Hexagonal YCo2In from first principles

This crystal was built from YNi2In (P63/mmc) by replacing Ni by Co.

How was it computed?
The geometry is from r2SCAN (VASP, 450 eV cutoff) under symmetry constraints. Single-point runs followed with PBEsol+SOC (VASP). Values from PBEsol (Quantum ESPRESSO) and the machine-learned potential MACE-MPA-0 follow a separate relaxation.

Computing times, on virtual CPUs of a shared Intel Xeon server
Method | k-points | One run
r2SCAN (VASP) | 10×10×4 | not given
PBEsol (Quantum ESPRESSO) | 10×10×4 | 5.2 min on 8 CPUs
PBEsol+SOC (VASP) | 10×10×4 | not given
MACE-MPA-0 | n/a | under 1 s on 1 CPU
PBEsol+DMFT (w2dynamics) | 10×10×6 | not given
One run is the wall time to compute the 8-atom cell from scratch, at fixed geometry with those k-points, plus any analysis of its bands, orbitals and charges, which differs between methods. DMFT's k-points and times are for primitive cells, which can have fewer atoms, and one run covers its bands and all the iterations of its loop.

r2SCAN tends to overstate a metal's moments. The density of states is a broadened average over interpolated bands, and can be 20% or more from the value at the Fermi level itself. Bulk YCo2In was computed with parallel spins. At its relaxed geometry under PBEsol, one antiparallel start ends about 60 meV per magnetic atom higher, and no other order was tried. That test may not hold for r2SCAN, which finds much larger moments.

What does the calculation predict?
Property | Method and value
Formation energy (eV/atom) | r2SCAN gives −0.099, PBEsol gives −0.067, MACE-MPA-0 gives −0.110
Spin moment per atom (μB) | r2SCAN gives 0.55, PBEsol gives 0.42, PBEsol+SOC gives 0.44
Volume per atom (Å³) | r2SCAN gives 17.99, PBEsol gives 16.97, MACE-MPA-0 gives 17.89
Bulk modulus (GPa) | MACE-MPA-0 gives 92
Density of states at E_F (states/eV per atom) | r2SCAN gives 0.93, PBEsol gives 1.16, PBEsol+SOC gives 1.23

It has no band gap in r2SCAN, and the states at the Fermi level are mainly Co d. Dynamical mean-field theory (PBEsol+DMFT in w2dynamics; U = 7.3 eV and J = 0.88 eV on Co d) describes the paramagnet at 600 K. Such results depend on U and J. The paramagnet is a Fermi liquid. It has a mass enhancement of 2.3 and no large unscreened d moment.

What is known of its stability?
At 0 K, MACE-MPA-0 finds no imaginary vibration in a supercell of 64 atoms.

Where are the atoms?
Hexagonal, P63/mmc (No. 194), with a = 4.520 Å, c = 8.134 Å
Co 4f (2/3, 1/3, 0.103)
Y 2c (1/3, 2/3, 1/4)
In 2a (0, 0, 0)